Relaxed structures: MgPd2Ga

One point defect at a time was put into MgPd2Ga: Mg vacancy; Pd-on-Ga antisite. The perfect cell has 32 atoms. Its lattice was held, and the atoms relaxed.

MgPd2Ga (P63/mmc), relaxed in PBEsol (VASP):
{"group": "P6_3/mmc", "cell": {"a": 4.242, "c": 8.372}, "sites": [["Ga", "2a", 0, 0, 0], ["Mg", "2d", "1/3", "2/3", 0.75], ["Pd", "4f", "1/3", "2/3", 0.0823]]}

A neutral Mg vacancy in MgPd2Ga (P63/mmc), 32-atom cell, relaxed in r2SCAN (VASP):
{"group": "P-6m2", "cell": {"a": 8.512, "c": 8.432}, "sites": [["Ga", "2h", "1/3", "2/3", 0.244], ["Ga", "6n", 0.3324, 0.1662, 0.2473], ["Mg", "1f", "2/3", "1/3", 0.5], ["Mg", "3j", 0.5007, 0.0014, 0], ["Mg", "3k", 0.167, 0.3341, 0.5], ["Pd", "2g", 0, 0, 0.3293], ["Pd", "2i", "2/3", "1/3", 0.1671], ["Pd", "6n", 0.0004, 0.5002, 0.3314], ["Pd", "6n", 0.1663, 0.3326, 0.1671]]}

A neutral Mg vacancy in MgPd2Ga (P63/mmc), 32-atom cell, relaxed in PBEsol (VASP):
{"group": "P-6m2", "cell": {"a": 8.483, "c": 8.372}, "sites": [["Ga", "2i", "2/3", "1/3", 0.2559], ["Ga", "6n", 0.1673, 0.3346, 0.2536], ["Mg", "1a", 0, 0, 0], ["Mg", "3j", 0.0001, 0.5001, 0], ["Mg", "3k", 0.3323, 0.1661, 0.5], ["Pd", "2g", 0, 0, 0.3324], ["Pd", "2h", "1/3", "2/3", 0.1716], ["Pd", "6n", 0.0008, 0.5004, 0.3329], ["Pd", "6n", 0.3337, 0.1668, 0.169]]}

A neutral Pd-on-Ga antisite in MgPd2Ga (P63/mmc), 32-atom cell, relaxed in r2SCAN (VASP):
{"group": "P-3m1", "cell": {"a": 8.512, "c": 8.432}, "sites": [["Ga", "1b", 0, 0, 0.5], ["Ga", "3e", 0, 0.5, 0], ["Ga", "3f", 0, 0.5, 0.5], ["Mg", "2d", "1/3", "2/3", 0.7492], ["Mg", "6i", 0.1593, 0.3185, 0.2441], ["Pd", "1a", 0, 0, 0], ["Pd", "2d", "1/3", "2/3", 0.0919], ["Pd", "2d", "1/3", "2/3", 0.419], ["Pd", "6i", 0.1665, 0.3331, 0.5801], ["Pd", "6i", 0.1734, 0.3467, 0.9165]]}

A neutral Pd-on-Ga antisite in MgPd2Ga (P63/mmc), 32-atom cell, relaxed in PBEsol (VASP):
{"group": "P-3m1", "cell": {"a": 8.483, "c": 8.372}, "sites": [["Ga", "1b", 0, 0, 0.5], ["Ga", "3e", 0, 0.5, 0], ["Ga", "3f", 0, 0.5, 0.5], ["Mg", "2d", "1/3", "2/3", 0.251], ["Mg", "6i", 0.1594, 0.3189, 0.7557], ["Pd", "1a", 0, 0, 0], ["Pd", "2d", "1/3", "2/3", 0.5816], ["Pd", "2d", "1/3", "2/3", 0.9095], ["Pd", "6i", 0.1666, 0.3332, 0.4202], ["Pd", "6i", 0.1728, 0.3456, 0.0831]]}
